LaAuZnAl2 (I-4m2)

The starting structure is a calculated one from the Alexandria database (agm005004575).

How was it computed?
r2SCAN: meta-GGA DFT, gave the structure
HSE06: hybrid DFT, relaxed for itself

Computing times, on virtual CPUs of a shared AMD EPYC server
Method | k-points | One run
r2SCAN | 9×9×9 | 56 s on 1 CPU
r2SCAN+D4 | 9×9×9 | 33 s on 1 CPU
HSE06 | 7×7×7 | 51 s on 4 CPUs
One run is the wall time to compute the 5-atom cell from scratch, at fixed geometry with those k-points, plus any analysis of its bands, orbitals and charges, which differs between methods.

The plasma energy is the unscreened one, from the bands' slopes on the Fermi surface, which was sampled on a fine grid of its own, and not on the k-mesh. It is not the plasmon's energy, which is shifted by transitions between bands. Among metals that have been measured, Drude fits to optical data mostly come within 10% of such values for simple and noble metals. They are up to about 40% lower for transition metals and their compounds, and lower still for strongly correlated ones. The mean over directions is a root mean square. Spin-orbit coupling can matter with Au: in tests on metals with 5d elements, it lowered the plasma energy by 5% typically and 17% at most. The resistivity is only the part that phonons cause in a perfect, ordered crystal, by the Boltzmann equation with harmonic phonons and no thermal expansion. In tests, half of 74 compounds measured 1.1 to 2 times r2SCAN's value, or 1.2 to 2.1 times PBEsol's, in part from their defects. A quarter measured more, carbides often several times as much, and a few about a third less than was computed. Spin-orbit coupling is left out, and can matter with Au: in tests with Ta, W, Re, Ir and Pt, leaving it out put the resistivity 4 to 36% low. The mean over directions is the inverse of the mean conductivity, and is near a polycrystal's value. HSE06 tends to make a metal's bands too wide and its moments too large, so a GGA is often nearer to measurement.

Where are the atoms?
The crystal is tetragonal (I-4m2). Its primitive cell in POSCAR format:
LaAuZnAl2
1.0
-4.4107 0 0
0 4.4107 0
2.2053 -2.2053 -5.2859
Al Zn La Au
2 1 1 1
Direct
0.6232 0.6232 0.2463
0.3768 0.3768 0.7537
0.75 0.25 0.5
0 0 0
0.25 0.75 0.5

What is known of its stability?
At 0 K, r2SCAN finds no imaginary vibration in a supercell of 135 atoms.

What does the calculation predict?
Method | Formation energy (eV/atom) | Volume per atom (Å³) | Resistivity from phonons at 300 K (mean over directions), in μΩ cm | Drude plasma energy (mean over directions), in eV
r2SCAN | −0.619 | 20.57 | 17.1 | 5.38
HSE06 | −0.623 | 20.67 | n/a | n/a

It has no band gap in r2SCAN. It has none in HSE06 either.